Crystal record: AsVO4 (I41/a)

AsVO4 was modelled from BiVO4 (C2/c) by replacing Bi by As.

The geometry is from r2SCAN (VASP, 520 eV cutoff) under symmetry constraints. Single-point runs followed with the hybrid HSE06 (VASP) and WC (Quantum ESPRESSO). Values from PBEsol (GPAW) follow a separate relaxation.

Computing times, on virtual CPUs of a shared Intel Xeon server
Method | k-points | One run
r2SCAN (VASP) | 7×7×7 | not given
PBEsol (GPAW) | 7×7×7 | 3.6 min on 6 CPUs
WC (Quantum ESPRESSO) | 7×7×7 | not given
SCAN (VASP) | 7×7×7 | not given
HSE06 (VASP) | 4×4×4 | not given
One run is the wall time to compute the 12-atom cell from scratch, at fixed geometry with those k-points, plus any analysis of its bands, orbitals and charges, which differs between methods.

A machine-learned potential finds that this structure, once disturbed, distorts and gains at least 161 meV per atom. Optical values are for the mean permittivity over polarisations, from direct transitions, broadened by 0.1 eV or more, and lack excitons, local fields and phonons. They have a k-mesh of their own (10×10×10), which can leave them a few per cent off. For HSE06 they come from the transitions of r2SCAN, all moved by the difference between the direct gaps, which can jump by a few tenths of an eV where that gap changes its k-point or its bands. The onset of absorption is not the band gap. In tests on known crystals, it was typically 23% too low in PBEsol and 8% too low in r2SCAN, but 9% too high with the hybrid HSE06. In tests on transparent crystals, the index at 589 nm was typically 11% too high in PBEsol and 6% too high in r2SCAN, and 3 or 4% off with the hybrid HSE06. In tests on known crystals, the index and extinction at 193 nm were typically 0.1 off, and at times 0.6. A method whose gap is too narrow can find absorption in a crystal that is really transparent at that wavelength.

The crystal is tetragonal (I41/a). Its primitive cell in POSCAR format:
AsVO4
1.0
3.4429 -5.4015 -0.0075
3.4429 5.4015 -0.0075
-3.4354 0 3.4504
O V As
8 2 2
Direct
0.1272 0.5396 0.8431
0.8728 0.4604 0.1569
0.4604 0.8728 0.6569
0.5396 0.1272 0.3431
0.1965 0.2841 0.3238
0.8035 0.7159 0.6762
0.7159 0.8035 0.1762
0.2841 0.1965 0.8238
0.625 0.375 0.25
0.375 0.625 0.75
0.125 0.875 0.25
0.875 0.125 0.75

V has 4 O at 1.74 Å; As has 8 O at 2.19 to 2.31 Å.

Property | r2SCAN | HSE06 | PBEsol | WC
Band gap (eV) | 1.37 | 2.16 | 1.16 | 1.23
Formation energy (eV/atom) | −1.746 | n/a | −1.649 | n/a
Volume per atom (Å³) | 10.67 | n/a | 10.55 | n/a
Onset of strong absorption (10 per μm), in eV | 1.66 | 2.41 | 1.45 | n/a
Reflectance at 589 nm (%) | 28.6 | 30.5 | 30.5 | n/a
Refractive index at 589 nm | 3.09 | 3.47 | 3.30 | n/a
Extinction coefficient at 193 nm | 2.28 | 1.75 | 2.23 | n/a
Harmonic-mean electron mass (m_e) | 0.852 | n/a | n/a | n/a

In r2SCAN the gap is indirect; the valence edge is mainly O p and As s; the conduction edge is mainly V d.